Relaxed structures: Fe4Pt3Ni

Films of Fe4Pt3Ni with (110) faces were cut to different thicknesses. Each has the bulk's composition, and bare surfaces. Indices refer to the conventional cell of the ordered crystal (P4/mmm). The in-plane lattice was held at the bulk's, and all atoms relaxed.

The (110) surface of Fe4Pt3Ni (P4/mmm), 3.8 Å film, spin-polarized, relaxed in PBEsol:
16
Lattice="14.566 0 0 0 3.7511 0 0 0 14.8755" pbc="T T F"
Pt 3.562 0 6.495
Pt 7.283 0 6.496
Pt 11.004 0 6.495
Fe 1.698 1.876 6.609
Fe 5.423 1.876 6.59
Fe 9.143 1.876 6.59
Fe 12.868 1.876 6.609
Ni 0 0 6.66
Ni 0 1.876 8.215
Fe 1.698 0 8.267
Fe 5.423 0 8.285
Fe 9.143 0 8.285
Fe 12.868 0 8.267
Pt 3.562 1.876 8.381
Pt 7.283 1.876 8.379
Pt 11.004 1.876 8.381

The (110) surface of Fe4Pt3Ni (P4/mmm), 3.8 Å film, spin-polarized, relaxed in r2SCAN:
16
Lattice="14.557 0 0 0 3.8222 0 0 0 14.8755" pbc="T T F"
Fe 1.596 1.911 6.411
Fe 12.961 1.911 6.411
Pt 3.394 0 6.503
Pt 7.279 0 6.514
Pt 11.163 0 6.503
Fe 5.354 1.911 6.57
Fe 9.203 1.911 6.57
Ni 0 0 6.668
Ni 0 1.911 8.207
Fe 5.354 0 8.306
Fe 9.203 0 8.306
Pt 3.394 1.911 8.373
Pt 7.279 1.911 8.361
Pt 11.163 1.911 8.373
Fe 1.596 0 8.465
Fe 12.961 0 8.465

The (110) surface of Fe4Pt3Ni (P4/mmm), 5.6 Å film, spin-polarized, relaxed in PBEsol:
24
Lattice="14.566 0 0 0 3.7511 0 0 0 16.7511" pbc="T T F"
Pt 3.552 0 6.479
Pt 7.283 0 6.485
Pt 11.014 0 6.479
Fe 5.423 1.876 6.525
Fe 9.143 1.876 6.525
Fe 1.641 1.876 6.611
Fe 12.925 1.876 6.611
Ni 0 0 6.74
Fe 1.721 0 8.376
Fe 5.421 0 8.376
Fe 9.145 0 8.376
Fe 12.845 0 8.376
Ni 0 1.876 8.376
Pt 3.57 1.876 8.376
Pt 7.283 1.876 8.376
Pt 10.996 1.876 8.376
Ni 0 0 10.011
Fe 1.641 1.876 10.14
Fe 12.925 1.876 10.14
Fe 5.423 1.876 10.226
Fe 9.143 1.876 10.226
Pt 3.552 0 10.272
Pt 7.283 0 10.266
Pt 11.014 0 10.272

The (110) surface of Fe4Pt3Ni (P4/mmm), 5.6 Å film, spin-polarized, relaxed in r2SCAN:
24
Lattice="14.557 0 0 0 3.8222 0 0 0 16.7511" pbc="T T F"
Pt 3.539 0 6.465
Pt 7.279 0 6.476
Pt 11.018 0 6.465
Fe 1.585 1.911 6.513
Fe 5.411 1.911 6.473
Fe 9.146 1.911 6.473
Fe 12.972 1.911 6.513
Ni 0 0 6.714
Fe 1.718 0 8.376
Fe 5.404 0 8.376
Fe 9.153 0 8.376
Fe 12.839 0 8.376
Ni 0 1.911 8.376
Pt 3.527 1.911 8.376
Pt 7.279 1.911 8.376
Pt 11.03 1.911 8.376
Ni 0 0 10.037
Fe 1.585 1.911 10.238
Fe 12.972 1.911 10.238
Pt 3.539 0 10.286
Pt 7.279 0 10.275
Pt 11.018 0 10.286
Fe 5.411 1.911 10.278
Fe 9.146 1.911 10.278

The (110) surface of Fe4Pt3Ni (P4/mmm), 7.5 Å film, spin-polarized, relaxed in PBEsol:
32
Lattice="14.566 0 0 0 3.7511 0 0 0 18.6266" pbc="T T F"
Pt 3.504 0 6.485
Pt 7.283 0 6.472
Pt 11.062 0 6.485
Fe 5.422 1.876 6.516
Fe 9.144 1.876 6.516
Fe 1.598 1.876 6.659
Fe 12.968 1.876 6.659
Ni 0 0 6.785
Fe 5.423 0 8.312
Fe 9.143 0 8.312
Fe 1.707 0 8.407
Fe 12.859 0 8.407
Pt 3.583 1.876 8.357
Pt 7.283 1.876 8.365
Pt 10.983 1.876 8.357
Ni 0 1.876 8.468
Ni 0 0 10.159
Fe 1.707 1.876 10.219
Fe 12.859 1.876 10.219
Pt 3.583 0 10.269
Pt 7.283 0 10.261
Pt 10.983 0 10.269
Fe 5.423 1.876 10.315
Fe 9.143 1.876 10.315
Ni 0 1.876 11.841
Fe 1.598 0 11.968
Fe 12.968 0 11.968
Fe 5.422 0 12.11
Fe 9.144 0 12.11
Pt 3.504 1.876 12.142
Pt 11.062 1.876 12.142
Pt 7.283 1.876 12.155

The (110) surface of Fe4Pt3Ni (P4/mmm), 7.5 Å film, spin-polarized, relaxed in r2SCAN:
32
Lattice="14.557 0 0 0 3.8222 0 0 0 18.6266" pbc="T T F"
Pt 3.483 0 6.448
Pt 7.279 0 6.438
Pt 11.074 0 6.448
Fe 5.473 1.911 6.365
Fe 9.084 1.911 6.365
Fe 1.576 1.911 6.524
Fe 12.981 1.911 6.524
Ni 0 0 6.767
Fe 5.416 0 8.308
Fe 9.141 0 8.308
Pt 3.588 1.911 8.325
Pt 7.279 1.911 8.345
Pt 10.97 1.911 8.325
Fe 1.715 0 8.414
Fe 12.842 0 8.414
Ni 0 1.911 8.428
Ni 0 0 10.198
Fe 1.715 1.911 10.213
Fe 12.842 1.911 10.213
Pt 3.588 0 10.302
Pt 7.279 0 10.281
Pt 10.97 0 10.302
Fe 5.416 1.911 10.319
Fe 9.141 1.911 10.319
Ni 0 1.911 11.859
Fe 1.576 0 12.102
Fe 12.981 0 12.102
Pt 3.483 1.911 12.178
Pt 7.279 1.911 12.189
Pt 11.074 1.911 12.178
Fe 5.473 0 12.261
Fe 9.084 0 12.261

The (110) surface of Fe4Pt3Ni (P4/mmm), 9.4 Å film, spin-polarized, relaxed in PBEsol:
40
Lattice="14.566 0 0 0 3.7511 0 0 0 20.5022" pbc="T T F"
Pt 7.283 0 6.441
Pt 3.468 0 6.483
Pt 11.098 0 6.483
Fe 5.403 1.876 6.511
Fe 9.163 1.876 6.511
Fe 1.571 1.876 6.691
Fe 12.995 1.876 6.691
Ni 0 0 6.837
Fe 5.425 0 8.266
Fe 9.141 0 8.266
Pt 7.283 1.876 8.338
Pt 3.567 1.876 8.355
Pt 10.999 1.876 8.355
Fe 1.698 0 8.458
Fe 12.868 0 8.458
Ni 0 1.876 8.531
Ni 0 0 10.251
Pt 3.632 0 10.251
Pt 7.283 0 10.251
Pt 10.934 0 10.251
Fe 1.714 1.876 10.251
Fe 5.443 1.876 10.251
Fe 9.123 1.876 10.251
Fe 12.852 1.876 10.251
Fe 1.698 0 12.044
Fe 12.868 0 12.044
Ni 0 1.876 11.971
Pt 3.567 1.876 12.148
Pt 10.999 1.876 12.148
Fe 5.425 0 12.236
Fe 9.141 0 12.236
Pt 7.283 1.876 12.164
Ni 0 0 13.665
Fe 1.571 1.876 13.811
Fe 12.995 1.876 13.811
Pt 3.468 0 14.019
Pt 11.098 0 14.019
Fe 5.403 1.876 13.991
Fe 9.163 1.876 13.991
Pt 7.283 0 14.061

The (110) surface of Fe4Pt3Ni (P4/mmm), 9.4 Å film, spin-polarized, relaxed in r2SCAN:
40
Lattice="14.557 0 0 0 3.8222 0 0 0 20.5022" pbc="T T F"
Pt 3.422 0 6.432
Pt 7.279 0 6.37
Pt 11.135 0 6.432
Fe 5.388 1.911 6.42
Fe 9.169 1.911 6.42
Fe 1.529 1.911 6.59
Fe 13.028 1.911 6.59
Ni 0 0 6.8
Fe 5.421 0 8.194
Fe 9.136 0 8.194
Pt 3.551 1.911 8.317
Pt 7.279 1.911 8.298
Pt 11.006 1.911 8.317
Fe 1.706 0 8.48
Fe 12.851 0 8.48
Ni 0 1.911 8.494
Ni 0 0 10.251
Pt 3.686 0 10.251
Pt 7.279 0 10.251
Pt 10.871 0 10.251
Fe 1.723 1.911 10.251
Fe 5.451 1.911 10.251
Fe 9.106 1.911 10.251
Fe 12.834 1.911 10.251
Fe 1.706 0 12.023
Fe 12.851 0 12.023
Ni 0 1.911 12.008
Pt 3.551 1.911 12.185
Pt 7.279 1.911 12.204
Pt 11.006 1.911 12.185
Fe 5.421 0 12.308
Fe 9.136 0 12.308
Ni 0 0 13.702
Fe 1.529 1.911 13.913
Fe 13.028 1.911 13.913
Pt 3.422 0 14.07
Pt 7.279 0 14.132
Pt 11.135 0 14.07
Fe 5.388 1.911 14.083
Fe 9.169 1.911 14.083
